Crystal record: InAl2AsP2 (Cm)

InAl2AsP2 was built from GaAl2AsSb2 (Cm; itself made from AlSb by substitution) by replacing Ga by In, then replacing Sb by P.

Our DFT code relaxed the cell in PBEsol, with our DFT code's soft PAW datasets, plane waves to 420 eV, Gaussian smearing of 0.02 eV. That geometry also served for G0W0@LDA (ABINIT). A copy was also relaxed with the machine-learned potential PET-MAD-S 1.6.

Computing times, on virtual CPUs of a shared Intel Xeon (Granite Rapids) server
Method | k-points | One run
PBEsol (our DFT code) | 6×6×5 | 59 s on 1 CPU
r2SCAN+D4 (our DFT code) | 6×6×5 | 40 s on 1 CPU
HSEsol (our DFT code) | 4×4×3 | 4.4 min on 1 CPU
G0W0@LDA (ABINIT) | 3×3×2 | not given
PET-MAD-S 1.6 | n/a | under 1 s on 1 CPU
One run is the wall time to compute the 6-atom cell from scratch, at fixed geometry with those k-points, plus any analysis of its bands, orbitals and charges, which differs between methods.

The G0W0@LDA k-mesh misses a band edge, which was reached by a step of 0.31 eV along the PBEsol bands. The formation energy's elemental references include orthorhombic P.

Property | Method and value
Band gap (eV) | PBEsol gives 1.41, G0W0@LDA gives 2.13
Formation energy (eV/atom) | PBEsol gives −0.416, PET-MAD-S 1.6 gives −0.580
Volume per atom (Å³) | PBEsol gives 22.73, PET-MAD-S 1.6 gives 22.91
Mean static permittivity | PBEsol gives 12.0
Bulk modulus (GPa) | PBEsol gives 75, PET-MAD-S 1.6 gives 69

In PBEsol the gap is indirect; the valence edge is mainly P p and As p.

At 0 K, PBEsol finds no imaginary vibration at the zone centre.

Monoclinic, Cm (No. 8), with a = 13.255 Å, b = 4.011 Å, c = 5.668 Å, β = 115.1°
Al 2a (0.9983, 0, 0.992), 2a (0.6649, 0, 0.675)
In 2a (0.3373, 0, 0.333)
As 2a (0.1582, 0, 0.421)
P 2a (0.5074, 0, 0.772), 2a (0.8339, 0, 0.057)